Pb2Cl5F (I4mm)

Pb2Cl5F was derived from PbF3 (Fm-3m) by replacing 83.3% of the F by Cl in an ordered pattern.

HSE06: hybrid DFT (our DFT code), gave the structure
r2SCAN: meta-GGA DFT (our DFT code), relaxed for itself
PET-MAD-S 1.6: machine-learned potential, relaxed for itself
MS2: meta-GGA DFT (VASP), at the HSE06 geometry

Computing times, on virtual CPUs of a shared AMD EPYC server
Method | k-points | One run
HSE06 (our DFT code) | 8×8×8 | 53 s on 16 CPUs
HSE06 (VASP) | 3×3×3 | not given
r2SCAN (our DFT code) | 8×8×8 | 2.2 min on 1 CPU
MS2 (VASP) | 8×8×8 | not given
HISS (our DFT code) | 3×3×3 | 87 s on 1 CPU
PET-MAD-S 1.6 | n/a | under 1 s on 1 CPU
One run is the wall time to compute the 8-atom cell from scratch, at fixed geometry with those k-points, plus any analysis of its bands, orbitals and charges, which differs between methods. Semilocal runs correct the energies, forces and stresses of HSE06 (VASP) and HISS (our DFT code) for a coarse k-mesh, and a single run's time leaves them out.

A machine-learned potential finds that this structure, once disturbed, distorts and gains at least 42 meV per atom. Spin-orbit coupling is left out of the properties listed below, though the crystal holds Pb.

The crystal is tetragonal, I4mm (No. 107), with a = 7.468 Å, c = 10.120 Å. Its sites are Cl 8c (0.262, 0.262, 0.4765), 2a (0, 0, 0.2451); F 2a (0, 0, 0.7846); Pb 2a (0, 0, 0.0025), 2a (0, 0, 0.5617).

Band gap (eV): HSE06 gives 1.96, r2SCAN gives 1.31, MS2 gives 1.39
Formation energy (eV/atom): HSE06 gives −1.033, r2SCAN gives −1.166, PET-MAD-S 1.6 gives −1.182
Volume per atom (Å³): HSE06 gives 35.27, r2SCAN gives 35.08, PET-MAD-S 1.6 gives 35.50
Harmonic-mean electron mass (m_e): r2SCAN gives 0.393

In HSE06 the gap is indirect. Local-orbital vdW-DF in the program SIESTA disagrees on the harmonic-mean electron mass, giving 0.881 m_e.

At 0 K, PBEsol in our DFT code finds it unstable, with imaginary vibration at the zone centre (down to 37i cm⁻¹).